La2NiGa (R3m)

The starting structure is a calculated one from the Alexandria database (agm003629400).

r2SCAN: meta-GGA DFT (our DFT code), gave the structure
HSE06: hybrid DFT (our DFT code), relaxed for itself

Computing times, on virtual CPUs of a shared AMD EPYC server
Method | k-points | One run
r2SCAN (our DFT code) | 10×10×10 | 76 s on 1 CPU
SCAN+rVV10 (VASP) | 10×10×10 | not given
r2SCAN+SOC (our DFT code) | 10×10×10 | 1.8 min on 2 CPUs
HSE06 (our DFT code) | 8×8×8 | 61 s on 6 CPUs
PBEsol+DMFT (w2dynamics) | 10×10×10 | not given
One run is the wall time to compute the 4-atom cell from scratch, at fixed geometry with those k-points, plus any analysis of its bands, orbitals and charges, which differs between methods. DMFT's k-points and times are for primitive cells, which can have fewer atoms, and one run covers its bands and all the iterations of its loop.

The properties listed below are for a state with no moment on Ni. The plasma energy is the unscreened one, from the bands' slopes on the Fermi surface, which was sampled on a fine grid of its own, and not on the k-mesh. It is not the plasmon's energy, which is shifted by transitions between bands. Among metals that have been measured, Drude fits to optical data mostly come within 10% of such values for simple and noble metals. They are up to about 40% lower for transition metals and their compounds, and lower still for strongly correlated ones. The mean over directions is a root mean square. The product ρλ of resistivity and mean free path follows from the Fermi surface alone, which was sampled on a fine grid of its own, and not on the k-mesh. It assumes one mean free path λ for all electrons, and gives neither ρ nor λ by itself. The smaller it is, the less resistivity a thin film's or wire's surfaces add. As a guide to real films it is rough: among metals that have been measured, fits to resistivity against thickness match it for some, and are larger for most, at times tenfold. The mean over directions is a harmonic one. HSE06 tends to make a metal's bands too wide and its moments too large, so a GGA is often nearer to measurement.

Formation energy (eV/atom): r2SCAN gives −0.423, HSE06 gives −0.439
Volume per atom (Å³): r2SCAN gives 24.79, HSE06 gives 27.83
Drude plasma energy (mean over directions), in eV: r2SCAN gives 2.81
Resistivity times mean free path, ρλ (mean over directions), in 10⁻¹⁶ Ω m²: r2SCAN gives 16.0

It has no band gap in r2SCAN. It has none in HSE06 either. PBEsol in our DFT code disagrees on the Drude plasma energy (mean over directions), giving 3.56 eV. The hybrid HISS+SOC in our DFT code has no result, as it relaxes the parent to another structure. Dynamical mean-field theory (PBEsol+DMFT in w2dynamics; U = 8.5 eV and J = 0.93 eV on Ni d; no 4f states) describes the paramagnet at 600 K. Such results depend on U and J. The paramagnet is a Fermi liquid. It has a mass enhancement of 1.1 and no large unscreened d moment.

At 0 K, the machine-learned potential MACE-MPA-0 finds no imaginary vibration in a supercell of 32 atoms.

The crystal is trigonal, R3m (No. 160, hexagonal axes), with a = 4.420 Å, c = 17.577 Å. Its sites are Ni 3a (0, 0, 0.4210); Ga 3a (0, 0, 0.7656); La 3a (0, 0, 0.9987), 3a (0, 0, 0.1904).